Relaxed structures: IrPt3Si4

In IrPt3Si4, every Si atom was replaced by Al or Ge. Each began in the structure of IrPt3Si4, and the atoms and the lattice relaxed within its symmetry.

IrPt3Ge4 (Pm), held on the lattice of IrPt3Si4, relaxed in PBEsol (GPAW):
{"group": "Pm", "cell": {"a": 5.489, "b": 3.591, "c": 5.967, "beta": 90.33}, "sites": [["Ge", "1a", 0.1747, 0, 0.4174], ["Ge", "1a", 0.6818, 0, 0.0848], ["Ge", "1b", 0.3132, 0.5, 0.9086], ["Ge", "1b", 0.8269, 0.5, 0.5902], ["Ir", "1a", 0.0062, 0, 0.8103], ["Pt", "1a", 0.5083, 0, 0.6891], ["Pt", "1b", 0.4949, 0.5, 0.3112], ["Pt", "1b", 0.994, 0.5, 0.1884]]}
